Relaxed structures: TaNbP2

Shear strain was applied to TaNbP2 between [010] and [100]. The strain is the decrease of the right angle between them, in hundredths of a radian. Indices refer to the conventional cell of the ordered crystal (Imm2). On the tetragonal axes of the simpler crystal in which Nb and Ta aren't told apart, [010] is of the type <100> and [100] is of the type <100>. Only the atoms relaxed in the strained cells.

TaNbP2 (Imm2), relaxed in WC (SIESTA):
{"group": "Imm2", "cell": {"a": 3.318, "b": 3.321, "c": 34.041}, "sites": [["Nb", "2a", 0, 0, 0.0833], ["Nb", "2a", 0, 0, 0.7501], ["Nb", "2b", 0, 0.5, 0.4997], ["P", "2a", 0, 0, 0.2224], ["P", "2a", 0, 0, 0.5557], ["P", "2a", 0, 0, 0.8891], ["P", "2b", 0, 0.5, 0.306], ["P", "2b", 0, 0.5, 0.6392], ["P", "2b", 0, 0.5, 0.9722], ["Ta", "2a", 0, 0, 0.4167], ["Ta", "2b", 0, 0.5, 0.1668], ["Ta", "2b", 0, 0.5, 0.8335]]}

TaNbP2 (Imm2), +1.5% shear strain between [010] and [100], relaxed in PBE (VASP):
{"group": "C2", "cell": {"a": 4.685, "b": 34.328, "c": 3.336, "beta": 134.53}, "sites": [["Nb", "2a", 0, 0.4999, 0], ["Nb", "2b", 0, 0.2501, 0.5], ["Nb", "2b", 0, 0.5833, 0.5], ["P", "2a", 0, 0.3058, 0], ["P", "2a", 0, 0.639, 0], ["P", "2a", 0, 0.9724, 0], ["P", "2b", 0, 0.0556, 0.5], ["P", "2b", 0, 0.3891, 0.5], ["P", "2b", 0, 0.7224, 0.5], ["Ta", "2a", 0, 0.1668, 0], ["Ta", "2a", 0, 0.8335, 0], ["Ta", "2b", 0, 0.9168, 0.5]]}

TaNbP2 (Imm2), +3% shear strain between [010] and [100], relaxed in PBE (VASP):
{"group": "C2", "cell": {"a": 4.65, "b": 34.328, "c": 3.336, "beta": 134.1}, "sites": [["Nb", "2a", 0, 0.4999, 0], ["Nb", "2b", 0, 0.2501, 0.5], ["Nb", "2b", 0, 0.5833, 0.5], ["P", "2a", 0, 0.3058, 0], ["P", "2a", 0, 0.639, 0], ["P", "2a", 0, 0.9724, 0], ["P", "2b", 0, 0.0556, 0.5], ["P", "2b", 0, 0.3891, 0.5], ["P", "2b", 0, 0.7224, 0.5], ["Ta", "2a", 0, 0.1668, 0], ["Ta", "2a", 0, 0.8336, 0], ["Ta", "2b", 0, 0.9168, 0.5]]}

TaNbP2 (Imm2), +3% shear strain between [010] and [100], relaxed in WC (SIESTA):
{"group": "C2", "cell": {"a": 4.624, "b": 34.043, "c": 3.318, "beta": 134.11}, "sites": [["Nb", "2a", 0, 0.4998, 0], ["Nb", "2b", 0, 0.2501, 0.5], ["Nb", "2b", 0, 0.5833, 0.5], ["P", "2a", 0, 0.3059, 0], ["P", "2a", 0, 0.6392, 0], ["P", "2a", 0, 0.9722, 0], ["P", "2b", 0, 0.0556, 0.5], ["P", "2b", 0, 0.3891, 0.5], ["P", "2b", 0, 0.7224, 0.5], ["Ta", "2a", 0, 0.1668, 0], ["Ta", "2a", 0, 0.8336, 0], ["Ta", "2b", 0, 0.9167, 0.5]]}

TaNbP2 (Imm2), +4.5% shear strain between [010] and [100], relaxed in PBE (VASP):
{"group": "C2", "cell": {"a": 4.614, "b": 34.328, "c": 3.337, "beta": 133.67}, "sites": [["Nb", "2a", 0, 0.5, 0], ["Nb", "2b", 0, 0.2501, 0.5], ["Nb", "2b", 0, 0.5833, 0.5], ["P", "2a", 0, 0.3057, 0], ["P", "2a", 0, 0.639, 0], ["P", "2a", 0, 0.9724, 0], ["P", "2b", 0, 0.0556, 0.5], ["P", "2b", 0, 0.3891, 0.5], ["P", "2b", 0, 0.7223, 0.5], ["Ta", "2a", 0, 0.1668, 0], ["Ta", "2a", 0, 0.8336, 0], ["Ta", "2b", 0, 0.9168, 0.5]]}

TaNbP2 (Imm2), +4.5% shear strain between [010] and [100], relaxed in WC (SIESTA):
{"group": "C2", "cell": {"a": 4.589, "b": 34.043, "c": 3.319, "beta": 133.68}, "sites": [["Nb", "2a", 0, 0.4998, 0], ["Nb", "2b", 0, 0.2501, 0.5], ["Nb", "2b", 0, 0.5833, 0.5], ["P", "2a", 0, 0.3059, 0], ["P", "2a", 0, 0.6392, 0], ["P", "2a", 0, 0.9722, 0], ["P", "2b", 0, 0.0556, 0.5], ["P", "2b", 0, 0.3891, 0.5], ["P", "2b", 0, 0.7223, 0.5], ["Ta", "2a", 0, 0.1669, 0], ["Ta", "2a", 0, 0.8336, 0], ["Ta", "2b", 0, 0.9167, 0.5]]}
